Relaxed structures: La3Pt2CuIn3

Films of La3Pt2CuIn3 with (10-10) faces were cut to different thicknesses. Each has the bulk's composition, and bare surfaces. Indices refer to the conventional cell of the ordered crystal (P-62m). The in-plane lattice was held at the bulk's, and all atoms relaxed.

The (10-10) surface of La3Pt2CuIn3 (P-62m), 6.7 Å film, relaxed in r2SCAN:
9
Lattice="7.7365 0 0 0 4.1294 0 0 0 18.5589" pbc="T T F"
La 5.635 0 6.667
Pt 7.673 2.065 7.303
In 2.876 2.065 7.557
La 0.689 0 9.279
Cu 3.87 0 9.279
In 5.623 2.065 9.279
In 2.876 2.065 11.002
Pt 7.673 2.065 11.256
La 5.635 0 11.892

The (10-10) surface of La3Pt2CuIn3 (P-62m), 6.7 Å film, relaxed in PBEsol:
9
Lattice="7.6312 0 0 0 4.0961 0 0 0 18.5589" pbc="T T F"
La 5.566 0 6.694
Pt 7.576 2.048 7.314
In 2.83 2.048 7.562
La 0.667 0 9.279
Cu 3.812 0 9.279
In 5.549 2.048 9.279
In 2.83 2.048 10.997
Pt 7.576 2.048 11.245
La 5.566 0 11.865

The (10-10) surface of La3Pt2CuIn3 (P-62m), 13.3 Å film, relaxed in r2SCAN:
18
Lattice="7.7365 0 0 0 4.1294 0 0 0 25.211" pbc="T T F"
La 5.618 0 6.645
Pt 7.668 2.065 7.287
In 2.906 2.065 7.429
Cu 3.867 0 9.246
La 0.668 0 9.255
In 5.661 2.065 9.323
In 2.933 2.065 10.832
Pt 0.016 2.065 11.474
La 5.478 0 12.069
La 1.61 0 13.142
Pt 3.884 2.065 13.737
In 6.801 2.065 14.379
In 1.793 2.065 15.888
La 4.536 0 15.956
Cu 7.736 0 15.965
In 6.775 2.065 17.782
Pt 3.799 2.065 17.924
La 1.749 0 18.566

The (10-10) surface of La3Pt2CuIn3 (P-62m), 13.3 Å film, relaxed in PBEsol:
18
Lattice="7.6312 0 0 0 4.0961 0 0 0 25.211" pbc="T T F"
La 5.564 0 6.716
Pt 7.575 2.048 7.35
In 2.856 2.048 7.493
La 0.657 0 9.308
Cu 3.81 0 9.286
In 5.594 2.048 9.364
In 2.885 2.048 10.873
Pt 0.006 2.048 11.499
La 5.393 0 12.064
La 1.578 0 13.147
Pt 3.822 2.048 13.712
In 6.7 2.048 14.338
In 1.778 2.048 15.847
La 4.473 0 15.903
Cu 7.626 0 15.925
In 6.672 2.048 17.718
Pt 3.759 2.048 17.861
La 1.748 0 18.495

The (10-10) surface of La3Pt2CuIn3 (P-62m), 20.0 Å film, relaxed in r2SCAN:
27
Lattice="7.7365 0 0 0 4.1294 0 0 0 31.8631" pbc="T T F"
La 5.621 0 6.625
Pt 7.672 2.065 7.265
In 2.91 2.065 7.4
La 0.672 0 9.234
Cu 3.868 0 9.226
In 5.669 2.065 9.302
In 2.927 2.065 10.799
Pt 0.012 2.065 11.462
La 5.477 0 12.044
La 1.616 0 13.125
Pt 3.872 2.065 13.714
In 6.817 2.065 14.326
La 4.49 0 15.932
Cu 7.728 0 15.932
In 1.828 2.065 15.932
In 6.817 2.065 17.537
Pt 3.872 2.065 18.15
La 1.616 0 18.738
La 5.477 0 19.819
Pt 0.012 2.065 20.401
In 2.927 2.065 21.064
La 0.672 0 22.629
Cu 3.868 0 22.637
In 5.669 2.065 22.561
In 2.91 2.065 24.463
Pt 7.672 2.065 24.598
La 5.621 0 25.238

The (10-10) surface of La3Pt2CuIn3 (P-62m), 20.0 Å film, relaxed in PBEsol:
27
Lattice="7.6312 0 0 0 4.0961 0 0 0 31.8631" pbc="T T F"
La 5.569 0 6.745
Pt 7.581 2.048 7.375
In 2.862 2.048 7.506
La 0.661 0 9.334
Cu 3.813 0 9.311
In 5.601 2.048 9.39
In 2.883 2.048 10.89
Pt 0.007 2.048 11.531
La 5.395 0 12.089
La 1.586 0 13.173
Pt 3.813 2.048 13.741
In 6.711 2.048 14.335
La 4.436 0 15.932
Cu 7.619 0 15.932
In 1.819 2.048 15.932
In 6.711 2.048 17.528
Pt 3.813 2.048 18.122
La 1.586 0 18.69
La 5.395 0 19.774
Pt 0.007 2.048 20.332
In 2.883 2.048 20.973
La 0.661 0 22.529
In 5.601 2.048 22.473
Cu 3.813 0 22.552
In 2.862 2.048 24.357
Pt 7.581 2.048 24.488
La 5.569 0 25.118
